Relaxed structures: TlCdCrCl6

In TlCdCrCl6, every Cl atom was replaced by F, Br or I. Each began in the structure of TlCdCrCl6, and the atoms and the lattice relaxed within its symmetry.

TlCdCrCl6 (P312), spin-polarized, relaxed in LDA (GPAW):
{"group": "P312", "cell": {"a": 6.393, "c": 6.473}, "sites": [["Cd", "1f", "2/3", "1/3", 0.5], ["Cl", "6l", 0.3013, 0.0209, 0.2896], ["Cr", "1b", 0, 0, 0.5], ["Tl", "1c", "1/3", "2/3", 0]]}

TlCdCrI6 (P312), spin-polarized, relaxed in LDA (GPAW):
{"group": "P312", "cell": {"a": 7.26, "c": 7.033}, "sites": [["Cd", "1f", "2/3", "1/3", 0.5], ["Cr", "1b", 0, 0, 0.5], ["I", "6l", 0.309, 0.0231, 0.2739], ["Tl", "1c", "1/3", "2/3", 0]]}

TlCdCrBr6 (P312), held on the lattice of TlCdCrCl6, spin-polarized, relaxed in PBEsol (VASP):
{"group": "P312", "cell": {"a": 6.482, "c": 6.816}, "sites": [["Br", "6l", 0.3064, 0.0152, 0.2785], ["Cd", "1f", "2/3", "1/3", 0.5], ["Cr", "1b", 0, 0, 0.5], ["Tl", "1c", "1/3", "2/3", 0]]}
